Relaxed structures: LaRuFeP2

Films of LaRuFeP2 with (100) faces were cut to different thicknesses. Each has the bulk's composition, and bare surfaces. The in-plane lattice was held at the bulk's, and all atoms relaxed.

LaRuFeP2 (I-4m2), relaxed in PBEsol:
{"group": "I-4m2", "cell": {"a": 3.902, "c": 10.673}, "sites": [["Fe", "2c", 0, 0.5, 0.25], ["La", "2a", 0, 0, 0], ["P", "4e", 0, 0, 0.3562], ["Ru", "2d", 0, 0.5, 0.75]]}

The (100) surface of LaRuFeP2 (I-4m2), 3.9 Å film, spin-polarized, relaxed in r2SCAN:
10
Lattice="3.9133 0 0 0 11.0299 0 0 0 14.9513" pbc="T T F"
P 1.957 9.006 5.52
Ru 0 8.023 6.184
P 1.957 2.21 6.468
La 0 10.933 6.764
Fe 0 2.917 7.278
Fe 1.957 8.432 7.673
La 1.957 5.418 8.187
P 0 7.725 8.483
Ru 1.957 2.508 8.767
P 0 3.491 9.431

The (100) surface of LaRuFeP2 (I-4m2), 3.9 Å film, spin-polarized, relaxed in PBEsol:
10
Lattice="3.9024 0 0 0 10.6735 0 0 0 14.9513" pbc="T T F"
P 1.951 8.73 5.505
Ru 0 7.725 6.072
P 1.951 2.149 6.604
La 0 10.542 6.949
Fe 0 2.874 7.324
Fe 1.951 8.211 7.627
La 1.951 5.205 8.002
P 0 7.485 8.347
Ru 1.951 2.389 8.879
P 0 3.393 9.446

The (100) surface of LaRuFeP2 (I-4m2), 5.9 Å film, relaxed in r2SCAN:
15
Lattice="3.9133 0 0 0 11.0299 0 0 0 16.9026" pbc="T T F"
P 1.957 2.184 6.204
La 1.957 5.223 6.35
Fe 0 2.992 6.581
Ru 0 8.114 6.606
P 1.957 9.255 6.661
Ru 1.957 2.903 8.451
P 0 3.996 8.451
P 0 6.858 8.451
Fe 1.957 7.985 8.451
La 0 10.963 8.451
P 1.957 9.255 10.242
Fe 0 2.992 10.322
Ru 0 8.114 10.297
La 1.957 5.223 10.553
P 1.957 2.184 10.699

The (100) surface of LaRuFeP2 (I-4m2), 5.9 Å film, relaxed in PBEsol:
15
Lattice="3.9024 0 0 0 10.6735 0 0 0 16.9026" pbc="T T F"
P 1.951 2.063 6.262
La 1.951 5.118 6.304
Fe 0 2.905 6.606
Ru 0 7.81 6.613
P 1.951 8.954 6.674
Ru 1.951 2.861 8.451
P 0 3.991 8.451
P 0 6.542 8.451
Fe 1.951 7.659 8.451
La 0 10.635 8.451
P 1.951 8.954 10.228
Fe 0 2.905 10.297
Ru 0 7.81 10.29
P 1.951 2.063 10.641
La 1.951 5.118 10.598

The (100) surface of LaRuFeP2 (I-4m2), 7.8 Å film, relaxed in r2SCAN:
20
Lattice="3.9133 0 0 0 11.0299 0 0 0 18.8539" pbc="T T F"
P 1.957 2.221 6.391
P 1.957 9.166 6.421
La 1.957 5.223 6.507
Ru 0 8.036 6.467
Fe 0 3.1 6.833
La 0 0.033 7.909
Fe 1.957 8.064 8.33
P 0 6.978 8.433
Ru 1.957 2.849 8.64
P 0 3.964 8.829
P 1.957 9.479 10.025
Ru 0 8.364 10.213
P 1.957 1.463 10.421
Fe 0 2.549 10.524
La 1.957 5.548 10.945
Fe 1.957 8.615 12.021
La 0 10.737 12.347
Ru 1.957 2.521 12.387
P 0 3.651 12.433
P 0 7.736 12.463

The (100) surface of LaRuFeP2 (I-4m2), 7.8 Å film, relaxed in PBEsol:
20
Lattice="3.9024 0 0 0 10.6735 0 0 0 18.8539" pbc="T T F"
P 1.951 2.201 6.36
La 1.951 5.212 6.379
P 1.951 8.74 6.489
Ru 0 7.605 6.624
Fe 0 3.11 6.793
La 0 0.03 7.866
Fe 1.951 7.722 8.468
Ru 1.951 2.835 8.58
P 0 6.625 8.628
P 0 3.95 8.804
P 1.951 9.287 10.05
P 1.951 1.289 10.225
Ru 0 8.172 10.274
Fe 0 2.385 10.386
La 1.951 5.367 10.988
Fe 1.951 8.447 12.061
Ru 1.951 2.268 12.23
P 0 3.403 12.365
P 0 7.538 12.494
La 0 10.549 12.475

The (100) surface of LaRuFeP2 (I-4m2), 9.8 Å film, relaxed in r2SCAN:
25
Lattice="3.9133 0 0 0 11.0299 0 0 0 20.8052" pbc="T T F"
P 1.957 2.267 6.156
La 1.957 5.242 6.45
Fe 0 3.041 6.631
Ru 0 8.22 6.576
P 1.957 9.349 6.621
La 0 0.018 8.188
P 0 7.039 8.443
Ru 1.957 2.741 8.466
Fe 1.957 8.142 8.474
P 0 3.852 8.612
P 1.957 1.501 10.403
Fe 0 2.564 10.403
La 1.957 5.434 10.403
Ru 0 8.19 10.403
P 1.957 9.331 10.403
P 0 3.852 12.193
Ru 1.957 2.741 12.339
Fe 1.957 8.142 12.331
P 0 7.039 12.362
La 0 0.018 12.617
Fe 0 3.041 14.174
Ru 0 8.22 14.229
P 1.957 9.349 14.184
La 1.957 5.242 14.355
P 1.957 2.267 14.649

The (100) surface of LaRuFeP2 (I-4m2), 9.8 Å film, relaxed in PBEsol:
25
Lattice="3.9024 0 0 0 10.6735 0 0 0 20.8052" pbc="T T F"
P 1.951 2.126 6.217
La 1.951 5.123 6.491
P 1.951 8.994 6.536
Ru 0 7.872 6.577
Fe 0 2.931 6.671
La 0 0.026 8.105
Ru 1.951 2.622 8.507
P 0 6.828 8.517
Fe 1.951 7.949 8.487
P 0 3.744 8.65
P 1.951 1.311 10.403
Fe 0 2.394 10.403
La 1.951 5.302 10.403
Ru 0 8.084 10.403
P 1.951 9.224 10.403
P 0 3.744 12.155
Ru 1.951 2.622 12.299
P 0 6.828 12.289
Fe 1.951 7.949 12.318
La 0 0.026 12.7
Fe 0 2.931 14.134
Ru 0 7.872 14.228
La 1.951 5.123 14.314
P 1.951 8.994 14.27
P 1.951 2.126 14.588
